Relaxed structures: ScRhCu2

Films of ScRhCu2 with (100) faces were cut to different thicknesses. Each has the bulk's composition, and bare surfaces. Indices refer to the conventional cell of the ordered crystal (I4/mmm). On the tetragonal axes of the simpler crystal in which Sc and Rh aren't told apart, (100) is of the type {110}. The in-plane lattice was held at the bulk's, and all atoms relaxed.

ScRhCu2 (I4/mmm), relaxed in PBEsol (VASP):
{"group": "I4/mmm", "cell": {"a": 3.668, "c": 8.154}, "sites": [["Cu", "4d", 0, 0.5, 0.25], ["Rh", "2b", 0, 0, 0.5], ["Sc", "2a", 0, 0, 0]]}

ScRhCu2 (I4/mmm), relaxed in LDA (SIESTA):
{"group": "I4/mmm", "cell": {"a": 3.618, "c": 8.065}, "sites": [["Cu", "4d", 0, 0.5, 0.25], ["Rh", "2b", 0, 0, 0.5], ["Sc", "2a", 0, 0, 0]]}

The (100) surface of ScRhCu2 (I4/mmm), 3.7 Å film, relaxed in r2SCAN (VASP):
8
Lattice="8.2517 0 0 0 3.6849 0 0 0 14.8341" pbc="T T F"
Sc 4.126 1.842 6.193
Cu 1.843 0 6.649
Cu 6.409 0 6.649
Rh 0 1.842 6.987
Rh 4.126 0 7.847
Cu 2.283 1.842 8.185
Cu 5.969 1.842 8.185
Sc 0 0 8.641

The (100) surface of ScRhCu2 (I4/mmm), 3.7 Å film, relaxed in PBEsol (VASP):
8
Lattice="8.1543 0 0 0 3.6676 0 0 0 14.8341" pbc="T T F"
Sc 4.077 1.834 6.204
Cu 1.816 0 6.644
Cu 6.338 0 6.644
Rh 0 1.834 6.978
Rh 4.077 0 7.856
Cu 2.261 1.834 8.19
Cu 5.893 1.834 8.19
Sc 0 0 8.63

The (100) surface of ScRhCu2 (I4/mmm), 3.7 Å film, relaxed in LDA (SIESTA):
8
Lattice="8.0659 0 0 0 3.6178 0 0 0 14.8341" pbc="T T F"
Sc 4.033 1.809 6.224
Cu 1.801 0 6.64
Cu 6.264 0 6.64
Rh 0 1.809 6.963
Rh 4.033 0 7.871
Cu 2.231 1.809 8.194
Cu 5.834 1.809 8.194
Sc 0 0 8.61

The (100) surface of ScRhCu2 (I4/mmm), 5.5 Å film, relaxed in r2SCAN (VASP):
12
Lattice="8.2517 0 0 0 3.6849 0 0 0 16.6681" pbc="T T F"
Rh 0 1.842 6.447
Sc 4.126 1.842 6.513
Cu 1.992 0 6.623
Cu 6.26 0 6.623
Sc 0 0 8.334
Rh 4.126 0 8.334
Cu 2.053 1.842 8.334
Cu 6.199 1.842 8.334
Cu 1.992 0 10.045
Cu 6.26 0 10.045
Rh 0 1.842 10.221
Sc 4.126 1.842 10.155

The (100) surface of ScRhCu2 (I4/mmm), 5.5 Å film, relaxed in PBEsol (VASP):
12
Lattice="8.1543 0 0 0 3.6676 0 0 0 16.6681" pbc="T T F"
Rh 0 1.834 6.466
Sc 4.077 1.834 6.516
Cu 1.966 0 6.624
Cu 6.188 0 6.624
Sc 0 0 8.334
Rh 4.077 0 8.334
Cu 2.041 1.834 8.334
Cu 6.113 1.834 8.334
Cu 1.966 0 10.044
Cu 6.188 0 10.044
Rh 0 1.834 10.202
Sc 4.077 1.834 10.152

The (100) surface of ScRhCu2 (I4/mmm), 5.5 Å film, relaxed in LDA (SIESTA):
12
Lattice="8.0659 0 0 0 3.6178 0 0 0 16.6681" pbc="T T F"
Rh 0 1.809 6.476
Sc 4.033 1.809 6.53
Cu 1.947 0 6.657
Cu 6.119 0 6.657
Sc 0 0 8.334
Rh 4.033 0 8.334
Cu 2.017 1.809 8.334
Cu 6.049 1.809 8.334
Cu 1.947 0 10.011
Cu 6.119 0 10.011
Sc 4.033 1.809 10.138
Rh 0 1.809 10.192

The (100) surface of ScRhCu2 (I4/mmm), 7.3 Å film, relaxed in r2SCAN (VASP):
16
Lattice="8.2517 0 0 0 3.6849 0 0 0 18.5022" pbc="T T F"
Sc 4.126 1.842 6.445
Rh 0 1.842 6.546
Cu 1.95 0 6.646
Cu 6.301 0 6.646
Rh 4.126 0 8.126
Cu 2.048 1.842 8.34
Cu 6.204 1.842 8.34
Sc 0 0 8.395
Sc 4.126 1.842 10.107
Cu 2.078 0 10.163
Cu 6.174 0 10.163
Rh 0 1.842 10.376
Cu 2.176 1.842 11.857
Cu 6.076 1.842 11.857
Rh 4.126 0 11.957
Sc 0 0 12.058

The (100) surface of ScRhCu2 (I4/mmm), 7.3 Å film, relaxed in PBEsol (VASP):
16
Lattice="8.1543 0 0 0 3.6676 0 0 0 18.5022" pbc="T T F"
Sc 4.077 1.834 6.457
Cu 1.925 0 6.646
Cu 6.23 0 6.646
Rh 0 1.834 6.555
Rh 4.077 0 8.137
Cu 2.03 1.834 8.347
Cu 6.125 1.834 8.347
Sc 0 0 8.395
Sc 4.077 1.834 10.107
Cu 2.048 0 10.155
Cu 6.107 0 10.155
Rh 0 1.834 10.365
Rh 4.077 0 11.947
Cu 2.152 1.834 11.856
Cu 6.002 1.834 11.856
Sc 0 0 12.045

The (100) surface of ScRhCu2 (I4/mmm), 7.3 Å film, relaxed in LDA (SIESTA):
16
Lattice="8.0659 0 0 0 3.6178 0 0 0 18.5022" pbc="T T F"
Sc 4.033 1.809 6.49
Rh 0 1.809 6.572
Cu 1.909 0 6.695
Cu 6.157 0 6.695
Rh 4.033 0 8.158
Sc 0 0 8.396
Cu 2.005 1.809 8.378
Cu 6.061 1.809 8.378
Cu 2.028 0 10.125
Cu 6.038 0 10.125
Sc 4.033 1.809 10.106
Rh 0 1.809 10.344
Cu 2.124 1.809 11.807
Cu 5.942 1.809 11.807
Rh 4.033 0 11.93
Sc 0 0 12.012
